Crystal record: Ga4GeO4 (Cmc21)

This crystal was derived from Al4CO4 (Cmc21) by replacing C by Ge, then replacing Al by Ga.

HSE06: hybrid DFT (VASP), gave the structure
r2SCAN: meta-GGA DFT (VASP), relaxed for itself
SevenNet-l3i5: machine-learned potential, relaxed for itself

Computing times, on virtual CPUs of a shared Intel Xeon server
Method | k-points | One run
HSE06 (VASP) | 3×3×2 | 16 min on 16 CPUs
r2SCAN (VASP) | 4×4×2 | 4.4 min on 4 CPUs
r2SCAN0 (VASP) | 2×2×1 | 5 min on 4 CPUs
SevenNet-l3i5 | n/a | under 1 s on 1 CPU
One run is the wall time to compute the 18-atom cell from scratch, at fixed geometry with those k-points, plus any analysis of its bands, orbitals and charges, which differs between methods. Semilocal runs correct the energies, forces and stresses of HSE06 (VASP) for a coarse k-mesh, and a single run's time leaves them out.

The HSE06 k-mesh is coarse, which can put its gap about 0.1 eV off.

The crystal is orthorhombic (Cmc21). Its primitive cell in POSCAR format:
Ga4GeO4
1.0
3.2046 -4.665 0
3.2046 4.665 0
0 0 10.2433
Ge O Ga
2 8 8
Direct
0.7875 0.2125 0.676
0.2125 0.7875 0.176
0.7924 0.2076 0.3593
0.2076 0.7924 0.8593
0.5776 0.4224 0.2013
0.4224 0.5776 0.7013
0.2157 0.2995 0.9565
0.7843 0.7005 0.4565
0.7005 0.7843 0.9565
0.2995 0.2157 0.4565
0.9394 0.0606 0.4882
0.0606 0.9394 0.9882
0.5588 0.4412 0.5708
0.4412 0.5588 0.0708
0.8744 0.5505 0.3061
0.1256 0.4495 0.8061
0.4495 0.1256 0.3061
0.5505 0.8744 0.8061

At 0 K, SevenNet-l3i5 finds no imaginary vibration in a supercell of 72 atoms.

Property | Method and value
Band gap (eV) | HSE06 gives 2.80, r2SCAN gives 2.16
Formation energy (eV/atom) | HSE06 gives −1.427, r2SCAN gives −1.490, SevenNet-l3i5 gives −1.254
Volume per atom (Å³) | HSE06 gives 17.01, r2SCAN gives 16.89, SevenNet-l3i5 gives 17.93
Bulk modulus (GPa) | SevenNet-l3i5 gives 64

In HSE06 the conduction edge is mainly Ga s and O s. r2SCAN0 typically makes a semiconductor's gap 0.7 eV too wide. The hybrid r2SCAN0 in the program VASP disagrees on the band gap, giving 3.81 eV.